Relaxed structures: V2Mn3Al

Films of V2Mn3Al were cut with (110) or (101) faces. Each has the bulk's composition, and bare surfaces. Indices refer to the conventional cell of the ordered crystal (P4/mmm). On the cubic axes of the simpler crystal in which Al and V aren't told apart, (110) is of the type {110} and (101) is of the type {310}. The in-plane lattice was held at the bulk's, and all atoms relaxed.

The (110) surface of V2Mn3Al (P4/mmm), 8.1 Å film, spin-polarized, relaxed in r2SCAN (doubtful):
24
Lattice="8.8721 0 0 0 4.3024 0 0 0 19.0772" pbc="T T F"
Al 4.436 2.151 6.201
Mn 2.926 0 6.341
Mn 5.947 0 6.341
V 1.526 2.151 6.268
V 7.346 2.151 6.268
Mn 0 0 6.433
Mn 0 2.151 8.442
Mn 2.899 2.151 8.413
Mn 5.973 2.151 8.413
V 1.526 0 8.474
Al 4.436 0 8.515
V 7.347 0 8.474
Mn 0 0 10.635
V 1.526 2.151 10.604
Al 4.436 2.151 10.562
V 7.347 2.151 10.604
Mn 2.899 0 10.664
Mn 5.973 0 10.664
Mn 0 2.151 12.644
Mn 2.926 2.151 12.737
Mn 5.947 2.151 12.737
V 1.526 0 12.81
V 7.346 0 12.81
Al 4.436 0 12.876

The (110) surface of V2Mn3Al (P4/mmm), 8.1 Å film, spin-polarized, relaxed in PBEsol (doubtful):
24
Lattice="8.5718 0 0 0 4.0508 0 0 0 19.0772" pbc="T T F"
Al 4.286 2.025 6.222
V 1.474 2.025 6.481
V 7.097 2.025 6.481
Mn 2.799 0 6.602
Mn 5.772 0 6.602
Mn 0 0 6.661
Mn 2.758 2.025 8.429
Mn 5.813 2.025 8.429
V 1.445 0 8.54
V 7.127 0 8.54
Mn 0 2.025 8.5
Al 4.286 0 8.594
V 1.445 2.025 10.537
Al 4.286 2.025 10.483
V 7.127 2.025 10.537
Mn 0 0 10.577
Mn 2.758 0 10.648
Mn 5.813 0 10.648
Mn 0 2.025 12.417
Mn 2.799 2.025 12.475
Mn 5.772 2.025 12.475
V 1.474 0 12.596
V 7.097 0 12.596
Al 4.286 0 12.855

The (101) surface of V2Mn3Al (P4/mmm), 8.2 Å film, spin-polarized, relaxed in r2SCAN (doubtful):
18
Lattice="9.379 0 0 0 3.0423 0 0 0 20.2313" pbc="T T F"
V 1.528 0 6.335
Mn 6.314 1.521 6.257
Al 4.294 0 7.189
Mn 8.997 1.521 7.285
Mn 2.354 1.521 8.126
V 7.022 0 8.164
V 0.531 0 9.18
Mn 5.213 1.521 9.2
Al 3.276 0 10.116
Mn 7.966 1.521 10.116
Mn 1.34 1.521 11.032
V 6.022 0 11.052
V 8.91 0 12.067
Mn 4.199 1.521 12.105
Mn 6.934 1.521 12.946
Al 2.259 0 13.042
V 5.024 0 13.897
Mn 0.238 1.521 13.974

The (101) surface of V2Mn3Al (P4/mmm), 8.2 Å film, spin-polarized, relaxed in PBEsol (doubtful):
18
Lattice="9.0377 0 0 0 2.8644 0 0 0 20.2313" pbc="T T F"
Mn 6.212 1.432 6.409
V 1.358 0 6.661
Al 4.178 0 7.254
Mn 8.684 1.432 7.474
Mn 2.253 1.432 8.181
V 6.811 0 8.288
Mn 5.051 1.432 9.208
V 0.501 0 9.288
Al 3.157 0 10.116
Mn 7.676 1.432 10.116
V 5.813 0 10.943
Mn 1.263 1.432 11.023
V 8.541 0 11.943
Mn 4.061 1.432 12.051
Mn 6.668 1.432 12.757
Al 2.136 0 12.977
V 4.956 0 13.57
Mn 0.103 1.432 13.823
